TaV3Co4Ge4 (Cc)

This crystal was built from VCoGe (Pnma) by replacing 25% of the V by W in an ordered pattern, then replacing W by Ta, then rearranging the Ta and V atoms into a pattern of space group Cc.

Method
The geometry is from r2SCAN (our DFT code, 500 eV cutoff) under symmetry constraints. Single-point runs followed with the hybrid HSE06 (our DFT code). Values from PBEsol (our DFT code) follow a separate relaxation.

Computing times, on virtual CPUs of a shared AMD EPYC server
Method | k-points | One run
r2SCAN (our DFT code) | 6×6×6 | 3.7 min on 6 CPUs
r2SCAN (VASP) | 6×6×6 | not given
PBEsol (our DFT code) | 6×6×6 | 3 min on 4 CPUs
HSE06 (our DFT code) | 6×6×6 | 5.3 min on 16 CPUs
HSE12 (our DFT code) | 6×6×6 | 5.4 min on 16 CPUs
One run is the wall time to compute the 24-atom cell from scratch, at fixed geometry with those k-points, plus any analysis of its bands, orbitals and charges, which differs between methods.

The properties listed below are for a state with no moment on Co. HSE06 tends to make a metal's bands too wide and its moments too large, so a GGA is often nearer to measurement. The density of states is a broadened average over interpolated bands, and can be 20% or more from the value at the Fermi level itself.

Properties
Property | r2SCAN | HSE06 | PBEsol
Formation energy (eV/atom) | −0.274 | n/a | −0.404
Volume per atom (Å³) | 12.90 | n/a | 12.76
Density of states within 0.4 eV of E_F (states/eV per atom) | 0.71 | 0.31 | 0.82

It has no band gap in r2SCAN, and the states at the Fermi level are mainly V d and Co d. It has none in HSE06 or HSE12 either.

Stability
At 0 K, the machine-learned potential MACE-MPA-0 finds no imaginary vibration at the zone centre. In r2SCAN another ordering, of space group Pm, lies 3 meV/atom lower.

Structure
data_TaV3Co4Ge4
_symmetry_space_group_name_H-M 'Cc'
_symmetry_Int_Tables_number 9
_cell_length_a 7.313
_cell_length_b 12.186
_cell_length_c 7.851
_cell_angle_alpha 90
_cell_angle_beta 117.72
_cell_angle_gamma 90
loop_
_atom_site_label
_atom_site_fract_x
_atom_site_fract_y
_atom_site_fract_z
Ta1 0.4109 0.6363 0.3126
V1 0.4038 0.1359 0.3117
V2 0.3422 0.1112 0.6779
V3 0.343 0.3888 0.1862
Co1 0.2238 0.1945 0.9407
Co2 0.2177 0.3032 0.4369
Co3 0.0318 0.0565 0.0565
Co4 0.032 0.5572 0.0652
Ge1 0.0609 0.7465 0.1264
Ge2 0.0614 0.2483 0.1138
Ge3 0.1954 0.0089 0.8745
Ge4 0.1861 0.492 0.3817